Relaxed structures: Pb5S4Se

Films of Pb5S4Se with (100) faces were cut to different thicknesses. Each has the bulk's composition, and bare surfaces. Indices refer to the conventional cell of the ordered crystal (C2/m). On the cubic axes of the simpler crystal in which S and Se aren't told apart, (100) is of the type {211}. The in-plane lattice was held at the bulk's, and all atoms relaxed.

The (100) surface of Pb5S4Se (C2/m), 6.2 Å film, relaxed in PBE (VASP):
10
Lattice="10.4814 0 0 0 4.2772 0 0 0 17.995" pbc="T T F"
S 5.015 2.139 6.59
Pb 0.113 2.139 7.016
Pb 6.595 0 7.2
S 1.501 0 8.102
Pb 3.492 2.139 8.998
Se 8.732 2.139 8.998
S 5.483 0 9.893
Pb 0.389 0 10.795
Pb 6.87 2.139 10.979
S 1.968 2.139 11.405

The (100) surface of Pb5S4Se (C2/m), 12.3 Å film, relaxed in PBE (VASP):
20
Lattice="10.4814 0 0 0 4.2772 0 0 0 24.1682" pbc="T T F"
S 5.088 2.139 6.625
Pb 0.088 2.139 6.761
Pb 6.548 0 7.54
S 1.529 0 7.669
Pb 3.573 2.139 8.864
Se 8.793 2.139 8.992
S 5.18 0 10.062
Pb 10.459 0 10.273
S 1.856 2.139 11.605
Pb 7.027 2.139 11.551
Pb 3.448 0 12.617
S 8.619 0 12.563
Pb 0.016 2.139 13.895
S 5.295 2.139 14.107
Se 1.682 0 15.176
Pb 6.902 0 15.304
S 8.946 2.139 16.5
Pb 3.927 2.139 16.628
Pb 10.387 0 17.407
S 5.387 0 17.543

The (100) surface of Pb5S4Se (C2/m), 18.5 Å film, relaxed in PBE (VASP):
30
Lattice="10.4814 0 0 0 4.2772 0 0 0 30.3414" pbc="T T F"
S 5.084 2.139 6.651
Pb 0.173 2.139 6.795
Pb 6.59 0 7.527
S 1.613 0 7.754
Pb 3.611 2.139 8.894
Se 8.821 2.139 8.938
S 5.27 0 10.076
Pb 0.014 0 10.274
Pb 6.967 2.139 11.523
S 1.748 2.139 11.614
Pb 3.473 0 12.649
S 8.653 0 12.675
S 5.281 2.139 13.883
Pb 10.432 2.139 13.871
Se 1.743 0 15.171
Pb 6.983 0 15.171
Pb 3.535 2.139 16.47
S 8.685 2.139 16.458
Pb 0.012 0 17.693
S 5.313 0 17.666
S 1.737 2.139 18.727
Pb 7 2.139 18.818
Pb 3.471 0 20.067
S 8.697 0 20.265
Se 5.146 2.139 21.403
Pb 10.356 2.139 21.447
S 1.872 0 22.587
Pb 7.377 0 22.815
Pb 3.312 2.139 23.546
S 8.883 2.139 23.69
